Crystal record: HfTi2TaN4 (P3m1)

The starting structure is that of HfN (P6_3/mmc), with 1/2 of the Hf replaced by Ti and 1/4 of the Hf replaced by Ta in one ordered arrangement.

Method
PBE: plane-wave DFT (VASP), gave the structure
PET-OMAD-S: machine-learned potential, relaxed for itself

Computing times, on virtual CPUs of a shared server
Method | k-points | One run
PBE (VASP) | 12×12×2 | 5 min on 4 CPUs
PET-OMAD-S | n/a | under 1 s on 1 CPU
One run is the wall time to compute the 16-atom cell from scratch, at fixed geometry with those k-points, plus any analysis of its bands, orbitals and charges, which differs between methods.

The density of states is a broadened average over interpolated bands, and can be 20% or more from the value at the Fermi level itself.

Structure
Trigonal, P3m1 (No. 156), with a = 3.010 Å, c = 21.293 Å
N 1a (0, 0, 0.0031), 1a (0, 0, 0.1248), 1a (0, 0, 0.2449), 1a (0, 0, 0.3747), 1a (0, 0, 0.4949), 1a (0, 0, 0.6267), 1a (0, 0, 0.7531), 1a (0, 0, 0.8774)
Ti 1c (2/3, 1/3, 0.1848), 1b (1/3, 2/3, 0.0667), 1c (2/3, 1/3, 0.4345), 1b (1/3, 2/3, 0.8156)
Hf 1b (1/3, 2/3, 0.3096), 1b (1/3, 2/3, 0.5585)
Ta 1c (2/3, 1/3, 0.6901), 1c (2/3, 1/3, 0.9405)

Properties
Property | PBE | PET-OMAD-S
Formation energy (eV/atom) | −1.501 | −1.740
Volume per atom (Å³) | 10.44 | 10.10
Bulk modulus (GPa) | n/a | 263
Density of states within 0.4 eV of E_F (states/eV per atom) | 0.38 | n/a

It has no band gap in PBE.

Stability
At 0 K, PET-OMAD-S finds no imaginary vibration in a supercell of 64 atoms.